Relaxed structures: TiCo

In TiCo, every Ti atom was replaced by Al, Fe or Hf. Each began in the structure of TiCo, and the atoms and the lattice relaxed within its symmetry.

FeCo (Pm-3m), held on the lattice of TiCo, spin-polarized, relaxed in PBE (VASP):
{"group": "Pm-3m", "cell": {"a": 2.981}, "sites": [["Co", "1b", 0.5, 0.5, 0.5], ["Fe", "1a", 0, 0, 0]]}

FeCo (Pm-3m), held on the lattice of TiCo, spin-polarized, relaxed in LDA (GPAW):
{"group": "Pm-3m", "cell": {"a": 2.904}, "sites": [["Co", "1b", 0.5, 0.5, 0.5], ["Fe", "1a", 0, 0, 0]]}

FeCo (Pm-3m), held on the lattice of TiCo, spin-polarized, relaxed in r2SCAN (VASP):
{"group": "Pm-3m", "cell": {"a": 2.987}, "sites": [["Co", "1b", 0.5, 0.5, 0.5], ["Fe", "1a", 0, 0, 0]]}
